Relaxed structures: Ge2SSe

In Ge2SSe at 0.5 GPa, every Ge atom was replaced by Sn or Pb. Each began in the structure of Ge2SSe, and the atoms and the lattice relaxed at 0.5 GPa within its symmetry.

Sn2SSe (R-3m), at 0.5 GPa, relaxed in PBEsol (VASP):
{"group": "R-3m", "cell": {"a": 4.125, "c": 20.143}, "sites": [["S", "3b", 0, 0, 0.5], ["Se", "3a", 0, 0, 0], ["Sn", "6c", 0, 0, 0.2464]]}

Pb2SSe (R-3m), at 0.5 GPa, relaxed in PBEsol (VASP):
{"group": "R-3m", "cell": {"a": 4.232, "c": 20.724}, "sites": [["Pb", "6c", 0, 0, 0.2467], ["S", "3b", 0, 0, 0.5], ["Se", "3a", 0, 0, 0]]}
